Relaxed structures: BiAlO3

Superlattices of BiAlO3 and BiScO3 were built with (0001) interfaces. Each has n planes of Al and then n of Sc, and n was varied. Indices refer to the conventional cell of the ordered crystal (R3c). Each stands free: its atoms and lattice relaxed, so the two kinds of layer share one in-plane lattice. The two pure crystals are given unstrained, in the same structure.

Bi2ScAlO6 (R3), 1 + 1 superlattice, relaxed in PBEsol (VASP):
{"group": "R3", "cell": {"a": 5.543, "c": 13.804}, "sites": [["Al", "3a", 0, 0, 0.7802], ["Bi", "3a", 0, 0, 0.0009], ["Bi", "3a", 0, 0, 0.4993], ["O", "9b", 0.0013, 0.4351, 0.0452], ["O", "9b", 0.03, 0.5826, 0.5384], ["Sc", "3a", 0, 0, 0.2757]]}

Bi2ScAlO6 (R3), 2 + 2 superlattice, relaxed in PBEsol (VASP):
{"group": "R3", "cell": {"a": 5.539, "c": 27.728}, "sites": [["Al", "3a", 0, 0, 0.1378], ["Al", "3a", 0, 0, 0.391], ["Bi", "3a", 0, 0, 0.0017], ["Bi", "3a", 0, 0, 0.248], ["Bi", "3a", 0, 0, 0.4979], ["Bi", "3a", 0, 0, 0.7521], ["O", "9b", 0.0958, 0.355, 0.605], ["O", "9b", 0.101, 0.7657, 0.3583], ["O", "9b", 0.1138, 0.3463, 0.1042], ["O", "9b", 0.1176, 0.7558, 0.8498], ["Sc", "3a", 0, 0, 0.6407], ["Sc", "3a", 0, 0, 0.8858]]}
